Relaxed structures: NiAl2O4

In NiAl2O4, one Ni atom in 4 was replaced by Sc, Zr or Hf. All runs used one cell of 28 atoms, in which the atoms and the lattice relaxed.

Sc substituting for Ni in NiAl2O4 (I41/amd), 1 in 4, spin-polarized, relaxed in PBEsol:
{"group": "P-4m2", "cell": {"a": 5.807, "c": 7.946}, "sites": [["Al", "4j", 0, 0.2526, 0.1202], ["Al", "4k", 0.2562, 0.5, 0.3722], ["Ni", "1b", 0.5, 0.5, 0], ["Ni", "2g", 0, 0.5, 0.762], ["O", "4j", 0, 0.212, 0.8826], ["O", "4j", 0, 0.283, 0.3635], ["O", "4k", 0.2159, 0.5, 0.1351], ["O", "4k", 0.2791, 0.5, 0.6132], ["Sc", "1d", 0, 0, 0.5]]}

Sc substituting for Ni in NiAl2O4 (I41/amd), 1 in 4, spin-polarized, relaxed in r2SCAN:
{"group": "P-4m2", "cell": {"a": 5.817, "c": 7.93}, "sites": [["Al", "4j", 0, 0.253, 0.1205], ["Al", "4k", 0.2563, 0.5, 0.3718], ["Ni", "1b", 0.5, 0.5, 0], ["Ni", "2g", 0, 0.5, 0.7631], ["O", "4j", 0, 0.2106, 0.8828], ["O", "4j", 0, 0.2835, 0.3639], ["O", "4k", 0.2134, 0.5, 0.1357], ["O", "4k", 0.2796, 0.5, 0.6127], ["Sc", "1d", 0, 0, 0.5]]}

Sc substituting for Ni in NiAl2O4 (I41/amd), 1 in 4, spin-polarized, relaxed in HSE06:
{"group": "P-4m2", "cell": {"a": 5.815, "c": 7.94}, "sites": [["Al", "4j", 0, 0.2547, 0.1209], ["Al", "4k", 0.2556, 0.5, 0.3708], ["Ni", "1b", 0.5, 0.5, 0], ["Ni", "2g", 0, 0.5, 0.762], ["O", "4j", 0, 0.2109, 0.8826], ["O", "4j", 0, 0.2826, 0.3655], ["O", "4k", 0.2109, 0.5, 0.1383], ["O", "4k", 0.2781, 0.5, 0.6124], ["Sc", "1d", 0, 0, 0.5]]}

Sc substituting for Ni in NiAl2O4 (I41/amd), 1 in 4, spin-polarized, relaxed in HISS:
{"group": "P-4m2", "cell": {"a": 5.795, "c": 7.912}, "sites": [["Al", "4j", 0, 0.2553, 0.1209], ["Al", "4k", 0.2553, 0.5, 0.3704], ["Ni", "1b", 0.5, 0.5, 0], ["Ni", "2g", 0, 0.5, 0.761], ["O", "4j", 0, 0.2112, 0.8824], ["O", "4j", 0, 0.2828, 0.3656], ["O", "4k", 0.2101, 0.5, 0.1388], ["O", "4k", 0.2779, 0.5, 0.6123], ["Sc", "1d", 0, 0, 0.5]]}

Zr substituting for Ni in NiAl2O4 (I41/amd), 1 in 4, spin-polarized, relaxed in PBEsol:
28
Lattice="4.1128 0 4.1128 4.1122 0.0065 -4.1122 0.0064 8.0287 -0.0064" pbc="T T T"
O 4.995 7.116 -3.209
Al 5.106 1.088 -3.085
O 5.29 2.959 -2.907
Zr 6.156 6.033 -2.045
O 5.289 1.078 -1.177
O 7.019 2.959 -1.179
Al 3.023 4.994 -1.074
O 2.958 6.912 -1.136
Al 7.197 1.088 -0.994
Al 5.11 2.948 -0.998
O 3.218 3.146 -0.87
O 4.994 4.949 -0.882
O 7.321 7.116 -0.883
Ni 4.099 0.115 0.012
O 7.324 0.891 0.9
O 4.982 3.146 0.893
O 3.208 4.948 0.904
Al 3.089 2.944 1.023
Al 5.186 4.994 1.089
Al 7.133 7.069 1.091
O 2.905 1.072 1.207
O 7.072 5.147 1.153
O 5.247 6.912 1.154
Ni 6.137 2.018 2.088
O 5.25 5.149 2.975
Al 5.184 7.064 3.041
O 4.976 0.88 3.248
Ni 4.121 3.912 4.103

Zr substituting for Ni in NiAl2O4 (I41/amd), 1 in 4, spin-polarized, relaxed in r2SCAN (doubtful: the cells may be in different spin or electronic states, so their differences needn't come from the stated change):
28
Lattice="4.1962 0 4.1962 4.0326 0.0877 -4.0326 0.0857 8.039 -0.0857" pbc="T T T"
O 4.986 7.24 -3.219
Al 5.059 1.168 -2.988
O 5.267 3.03 -2.82
Zr 6.071 6.263 -1.876
O 2.968 6.955 -1.187
O 5.26 1.183 -1.065
O 7.015 3.03 -1.072
Al 3.047 5.044 -1.06
Al 7.183 1.168 -0.864
Al 5.119 3.026 -0.923
O 3.24 3.197 -0.801
O 5.015 4.967 -0.82
O 7.414 7.24 -0.79
Ni 4.383 7.847 -0.188
O 4.996 3.197 0.955
O 3.236 5.062 0.96
O 7.319 1.005 1.073
Al 3.13 2.926 1.065
Al 5.255 5.044 1.148
O 2.974 1.059 1.221
O 7.169 5.169 1.222
O 5.382 6.955 1.227
Al 7.24 7.157 1.152
Ni 6.041 2.274 2.35
O 5.364 5.196 3.028
Al 5.305 7.108 3.087
O 5.055 0.911 3.336
Ni 4.411 3.774 3.981

Zr substituting for Ni in NiAl2O4 (I41/amd), 1 in 4, spin-polarized, relaxed in HSE06:
28
Lattice="4.195 0 4.195 4.0354 0.0005 -4.0354 0.0005 8.0509 -0.0005" pbc="T T T"
O 4.9 7.155 -3.12
Al 5.016 1.083 -2.937
O 5.245 2.95 -2.795
O 6.989 2.95 -1.051
Al 3.051 5.015 -1.072
O 2.9 6.913 -1.124
O 5.231 1.073 -1.037
Al 5.101 2.933 -0.907
Al 7.131 1.083 -0.822
O 3.241 3.173 -0.803
O 5.024 5.029 -0.83
O 7.314 7.155 -0.706
Ni 3.89 7.797 0.304
O 4.997 3.173 0.953
O 3.23 4.935 0.964
O 7.309 0.933 1.08
Al 3.11 2.955 1.084
Al 5.267 5.015 1.143
Al 7.168 7.108 1.221
O 2.936 1.114 1.258
O 7.136 5.135 1.253
O 5.319 6.913 1.294
Zr 2.169 6.175 2.025
Ni 6.001 2.255 2.388
O 5.327 5.165 3.062
Al 5.234 7.085 3.156
O 5.035 0.877 3.354
Ni 4.389 3.748 4

Hf substituting for Ni in NiAl2O4 (I41/amd), 1 in 4, spin-polarized, relaxed in PBEsol:
28
Lattice="4.0965 0.0359 4.0965 4.1135 0 -4.1135 0.0358 8.0517 0.0358" pbc="T T T"
O 5.039 7.118 -3.179
Al 5.116 1.095 -3.102
O 5.309 2.972 -2.909
O 2.988 5.156 -2.942
Hf 6.191 6.043 -2.027
Ni 2.165 1.97 -1.94
O 5.297 1.094 -1.194
O 7.037 2.965 -1.181
Al 3.049 5.016 -1.056
O 1.163 5.156 -1.117
O 2.977 6.918 -1.128
Al 7.198 1.094 -1.02
Al 5.138 2.967 -0.989
O 3.251 3.184 -0.854
O 5.024 4.972 -0.879
O 7.336 7.148 -0.883
Ni 3.98 0.181 -0.125
Ni 8.213 3.967 -0.005
O 7.32 0.901 0.863
O 5.017 3.16 0.913
O 3.226 4.972 0.92
Al 3.116 2.967 1.034
Al 5.201 5.023 1.096
O 5.249 6.955 1.145
Al 7.135 7.108 1.083
O 2.911 1.094 1.192
Al 5.188 7.108 3.03
O 4.967 0.901 3.216

Hf substituting for Ni in NiAl2O4 (I41/amd), 1 in 4, spin-polarized, relaxed in r2SCAN (doubtful: the cells may be in different spin or electronic states, so their differences needn't come from the stated change):
28
Lattice="4.0815 0.0677 4.0815 4.1311 0 -4.1311 0.0669 8.0725 0.0669" pbc="T T T"
O 5.093 7.136 -3.161
Al 5.132 1.113 -3.122
O 5.335 2.997 -2.918
O 3.013 5.18 -2.917
Hf 6.239 6.05 -2.014
Ni 2.259 1.884 -1.864
O 5.309 1.127 -1.221
O 7.052 2.981 -1.201
Al 7.201 1.111 -1.053
O 1.205 5.18 -1.109
O 3.003 6.942 -1.119
Al 5.166 3.003 -0.987
Al 3.079 5.049 -1.044
O 5.054 4.997 -0.869
O 7.366 7.192 -0.888
O 3.283 3.232 -0.839
Ni 3.886 0.293 -0.236
Ni 8.208 4.014 -0.045
O 7.318 0.916 0.822
O 5.046 3.18 0.924
O 3.254 4.997 0.932
Al 3.135 3.003 1.043
Al 5.227 5.054 1.105
O 5.265 6.999 1.142
Al 7.144 7.146 1.074
O 2.902 1.127 1.187
Al 5.196 7.146 3.021
O 4.944 0.916 3.196

Hf substituting for Ni in NiAl2O4 (I41/amd), 1 in 4, spin-polarized, relaxed in HSE06:
28
Lattice="4.0262 0.1087 4.0262 4.1561 0 -4.1561 0.1064 8.1264 0.1064" pbc="T T T"
O 3.278 0.838 -3.251
Al 5.159 1.155 -3.144
O 5.17 7.125 -3.134
O 5.32 3.02 -2.984
Hf 6.344 6.035 -1.959
Ni 2.316 1.835 -1.831
O 5.312 1.158 -1.252
O 7.072 2.989 -1.232
Al 7.198 1.141 -1.105
O 3.047 6.987 -1.1
Al 5.17 3.034 -1.04
Al 3.109 5.08 -1.038
O 0.896 0.838 -0.869
O 3.279 3.248 -0.869
O 5.037 5.03 -0.895
O 7.397 7.311 -0.906
Ni 3.889 0.301 -0.259
Ni 8.028 4.382 -0.275
O 5.039 3.224 0.892
O 3.253 5.03 0.889
Al 3.107 3.034 1.023
Al 5.202 5.109 1.055
O 7.053 5.336 1.132
O 5.255 7.1 1.108
Al 7.162 7.237 1.053
O 2.895 1.158 1.164
O 5.28 5.336 2.905
Al 5.2 7.237 3.015
